Relaxed structures: DyPtBi

Films of DyPtBi with (110) faces were cut to different thicknesses. Each has the bulk's composition, and bare surfaces. The in-plane lattice was held at the bulk's, and all atoms relaxed.

DyPtBi (F-43m), spin-polarized, relaxed in PBEsol (VASP):
{"group": "F-43m", "cell": {"a": 6.664}, "sites": [["Bi", "4a", 0, 0, 0], ["Dy", "4b", 0, 0, 0.5], ["Pt", "4d", 0.25, 0.25, 0.75]]}

DyPtBi (F-43m), spin-polarized, relaxed in r2SCAN (our DFT code):
{"group": "F-43m", "cell": {"a": 6.715}, "sites": [["Bi", "4a", 0, 0, 0], ["Dy", "4b", 0, 0, 0.5], ["Pt", "4d", 0.25, 0.25, 0.75]]}

The (110) surface of DyPtBi (F-43m), 4.7 Å film, spin-polarized, relaxed in PBEsol (VASP):
6
Lattice="6.6642 0 0 0 4.7123 0 0 0 15.3558" pbc="T T F"
Bi 3.305 2.356 6.353
Dy 0.026 2.356 6.545
Pt 1.667 0 6.76
Pt 5 2.356 8.596
Dy 3.358 0 8.811
Bi 6.637 0 9.003
